Relaxed structures: HgZn2S3

Biaxial strain was applied to HgZn2S3 in the (0001) plane. Positive strain is tensile. Indices refer to the conventional cell of the ordered crystal (P3m1). The atoms and the rest of the lattice relaxed, so that the only stress is the imposed one.

HgZn2S3 (P3m1), -1% biaxial strain in the (0001) plane, relaxed in r2SCAN (VASP):
{"group": "P3m1", "cell": {"a": 3.869, "c": 19.722}, "sites": [["Hg", "1a", 0, 0, 0.0155], ["Hg", "1c", "2/3", "1/3", 0.829], ["S", "1a", 0, 0, 0.1429], ["S", "1a", 0, 0, 0.4566], ["S", "1a", 0, 0, 0.7694], ["S", "1c", "2/3", "1/3", 0.2995], ["S", "1c", "2/3", "1/3", 0.6136], ["S", "1c", "2/3", "1/3", 0.9555], ["Zn", "1a", 0, 0, 0.3388], ["Zn", "1a", 0, 0, 0.6521], ["Zn", "1c", "2/3", "1/3", 0.1814], ["Zn", "1c", "2/3", "1/3", 0.4957]]}

HgZn2S3 (P3m1), -1% biaxial strain in the (0001) plane, relaxed in PBEsol (VASP):
{"group": "P3m1", "cell": {"a": 3.847, "c": 19.581}, "sites": [["Hg", "1a", 0, 0, 0.0152], ["Hg", "1c", "2/3", "1/3", 0.8292], ["S", "1a", 0, 0, 0.1426], ["S", "1a", 0, 0, 0.4566], ["S", "1a", 0, 0, 0.77], ["S", "1c", "2/3", "1/3", 0.2994], ["S", "1c", "2/3", "1/3", 0.6139], ["S", "1c", "2/3", "1/3", 0.9557], ["Zn", "1a", 0, 0, 0.3384], ["Zn", "1a", 0, 0, 0.6523], ["Zn", "1c", "2/3", "1/3", 0.181], ["Zn", "1c", "2/3", "1/3", 0.4956]]}

HgZn2S3 (P3m1), -0.5% biaxial strain in the (0001) plane, relaxed in r2SCAN (VASP):
{"group": "P3m1", "cell": {"a": 3.889, "c": 19.656}, "sites": [["Hg", "1a", 0, 0, 0.015], ["Hg", "1c", "2/3", "1/3", 0.8286], ["S", "1a", 0, 0, 0.1431], ["S", "1a", 0, 0, 0.4569], ["S", "1a", 0, 0, 0.7698], ["S", "1c", "2/3", "1/3", 0.2997], ["S", "1c", "2/3", "1/3", 0.614], ["S", "1c", "2/3", "1/3", 0.9558], ["Zn", "1a", 0, 0, 0.3385], ["Zn", "1a", 0, 0, 0.6521], ["Zn", "1c", "2/3", "1/3", 0.181], ["Zn", "1c", "2/3", "1/3", 0.4956]]}

HgZn2S3 (P3m1), -0.5% biaxial strain in the (0001) plane, relaxed in PBEsol (VASP):
{"group": "P3m1", "cell": {"a": 3.866, "c": 19.513}, "sites": [["Hg", "1a", 0, 0, 0.0147], ["Hg", "1c", "2/3", "1/3", 0.8287], ["S", "1a", 0, 0, 0.1428], ["S", "1a", 0, 0, 0.4569], ["S", "1a", 0, 0, 0.7705], ["S", "1c", "2/3", "1/3", 0.2997], ["S", "1c", "2/3", "1/3", 0.6142], ["S", "1c", "2/3", "1/3", 0.9559], ["Zn", "1a", 0, 0, 0.3382], ["Zn", "1a", 0, 0, 0.6522], ["Zn", "1c", "2/3", "1/3", 0.1807], ["Zn", "1c", "2/3", "1/3", 0.4954]]}

HgZn2S3 (P3m1), +0.5% biaxial strain in the (0001) plane, relaxed in r2SCAN (VASP):
{"group": "P3m1", "cell": {"a": 3.928, "c": 19.524}, "sites": [["Hg", "1a", 0, 0, 0.014], ["Hg", "1c", "2/3", "1/3", 0.8278], ["S", "1a", 0, 0, 0.1434], ["S", "1a", 0, 0, 0.4574], ["S", "1a", 0, 0, 0.7707], ["S", "1c", "2/3", "1/3", 0.3001], ["S", "1c", "2/3", "1/3", 0.6147], ["S", "1c", "2/3", "1/3", 0.9564], ["Zn", "1a", 0, 0, 0.3379], ["Zn", "1a", 0, 0, 0.6519], ["Zn", "1c", "2/3", "1/3", 0.1805], ["Zn", "1c", "2/3", "1/3", 0.4953]]}

HgZn2S3 (P3m1), +0.5% biaxial strain in the (0001) plane, relaxed in PBEsol (VASP):
{"group": "P3m1", "cell": {"a": 3.905, "c": 19.377}, "sites": [["Hg", "1a", 0, 0, 0.0137], ["Hg", "1c", "2/3", "1/3", 0.8279], ["S", "1a", 0, 0, 0.1431], ["S", "1a", 0, 0, 0.4575], ["S", "1a", 0, 0, 0.7713], ["S", "1c", "2/3", "1/3", 0.3001], ["S", "1c", "2/3", "1/3", 0.615], ["S", "1c", "2/3", "1/3", 0.9565], ["Zn", "1a", 0, 0, 0.3377], ["Zn", "1a", 0, 0, 0.6519], ["Zn", "1c", "2/3", "1/3", 0.1801], ["Zn", "1c", "2/3", "1/3", 0.4951]]}

HgZn2S3 (P3m1), +1% biaxial strain in the (0001) plane, relaxed in r2SCAN (VASP):
{"group": "P3m1", "cell": {"a": 3.948, "c": 19.459}, "sites": [["Hg", "1a", 0, 0, 0.0134], ["Hg", "1c", "2/3", "1/3", 0.8274], ["S", "1a", 0, 0, 0.1434], ["S", "1a", 0, 0, 0.4577], ["S", "1a", 0, 0, 0.7712], ["S", "1c", "2/3", "1/3", 0.3002], ["S", "1c", "2/3", "1/3", 0.6151], ["S", "1c", "2/3", "1/3", 0.9566], ["Zn", "1a", 0, 0, 0.3377], ["Zn", "1a", 0, 0, 0.6519], ["Zn", "1c", "2/3", "1/3", 0.1801], ["Zn", "1c", "2/3", "1/3", 0.4952]]}

HgZn2S3 (P3m1), +1% biaxial strain in the (0001) plane, relaxed in PBEsol (VASP):
{"group": "P3m1", "cell": {"a": 3.924, "c": 19.309}, "sites": [["Hg", "1a", 0, 0, 0.0131], ["Hg", "1c", "2/3", "1/3", 0.8275], ["S", "1a", 0, 0, 0.1432], ["S", "1a", 0, 0, 0.4578], ["S", "1a", 0, 0, 0.7718], ["S", "1c", "2/3", "1/3", 0.3003], ["S", "1c", "2/3", "1/3", 0.6154], ["S", "1c", "2/3", "1/3", 0.9568], ["Zn", "1a", 0, 0, 0.3375], ["Zn", "1a", 0, 0, 0.6519], ["Zn", "1c", "2/3", "1/3", 0.1798], ["Zn", "1c", "2/3", "1/3", 0.495]]}

HgZn2S3 (P3m1), +1% biaxial strain in the (0001) plane, other dimensions held, relaxed in r2SCAN (VASP):
{"group": "P3m1", "cell": {"a": 3.948, "c": 19.593}, "sites": [["Hg", "1a", 0, 0, 0.0137], ["Hg", "1c", "2/3", "1/3", 0.8276], ["S", "1a", 0, 0, 0.1433], ["S", "1a", 0, 0, 0.4574], ["S", "1a", 0, 0, 0.7709], ["S", "1c", "2/3", "1/3", 0.3001], ["S", "1c", "2/3", "1/3", 0.6148], ["S", "1c", "2/3", "1/3", 0.9564], ["Zn", "1a", 0, 0, 0.3379], ["Zn", "1a", 0, 0, 0.652], ["Zn", "1c", "2/3", "1/3", 0.1805], ["Zn", "1c", "2/3", "1/3", 0.4954]]}

HgZn2S3 (P3m1), +1% biaxial strain in the (0001) plane, other dimensions held, relaxed in PBEsol (VASP):
{"group": "P3m1", "cell": {"a": 3.924, "c": 19.449}, "sites": [["Hg", "1a", 0, 0, 0.0133], ["Hg", "1c", "2/3", "1/3", 0.8277], ["S", "1a", 0, 0, 0.1429], ["S", "1a", 0, 0, 0.4576], ["S", "1a", 0, 0, 0.7716], ["S", "1c", "2/3", "1/3", 0.3001], ["S", "1c", "2/3", "1/3", 0.6151], ["S", "1c", "2/3", "1/3", 0.9565], ["Zn", "1a", 0, 0, 0.3377], ["Zn", "1a", 0, 0, 0.6522], ["Zn", "1c", "2/3", "1/3", 0.18], ["Zn", "1c", "2/3", "1/3", 0.4952]]}
